Hf3CdC (Cmcm)

Hf3CdC was built from Zr3AlC (Cmcm) by replacing Zr by Hf, then replacing Al by Cd.

Method
The geometry is from r2SCAN (our DFT code, 500 eV cutoff) under symmetry constraints. Single-point runs followed with the hybrid HSE06 (our DFT code). Values from PBEsol (our DFT code) and the machine-learned potential PET-OMat-S follow a separate relaxation.

Computing times, on virtual CPUs of a shared AMD EPYC server
Method | k-points | One run
r2SCAN (our DFT code) | 10×10×4 | 69 s on 2 CPUs
r2SCAN (VASP) | 10×10×4 | not given
PBEsol (our DFT code) | 10×10×4 | 94 s on 1 CPU
HSE06 (our DFT code) | 10×10×4 | 66 s on 16 CPUs
PET-OMat-S | n/a | under 1 s on 1 CPU
One run is the wall time to compute the 10-atom cell from scratch, at fixed geometry with those k-points, plus any analysis of its bands, orbitals and charges, which differs between methods.

The formation energy's elemental references include diamond-cubic C. HSE06 tends to make a metal's bands too wide and its moments too large, so a GGA is often nearer to measurement. The density of states is a broadened average over interpolated bands, and can be 20% or more from the value at the Fermi level itself.

Properties
Property | r2SCAN | HSE06 | PBEsol | PET-OMat-S
Formation energy (eV/atom) | −0.528 | n/a | −0.477 | −0.462
Volume per atom (Å³) | 18.11 | n/a | 17.70 | 18.31
Bulk modulus (GPa) | n/a | n/a | n/a | 125
Density of states at E_F (states/eV per atom) | 0.49 | 0.38 | 0.59 | n/a
Highest phonon at Γ (cm⁻¹) | n/a | n/a | 610 | 586

It has no band gap in r2SCAN, and the states at the Fermi level are mainly Hf d. It has none in HSE06 either.

Stability
At 0 K, PBEsol finds no imaginary vibration at the zone centre.

Structure
The crystal is orthorhombic (Cmcm). Its primitive cell in extended XYZ format, in Å:
10
Lattice="1.6686 -5.9325 0 1.6686 5.9325 0 0 0 9.1495" pbc="T T T"
C 0 0 0
C 0 0 4.575
Cd 1.669 2.919 2.287
Cd 1.669 -2.919 6.862
Hf 1.669 -5.537 2.287
Hf 1.669 5.537 6.862
Hf 1.669 -1.482 0.35
Hf 1.669 1.482 8.799
Hf 1.669 1.482 4.925
Hf 1.669 -1.482 4.224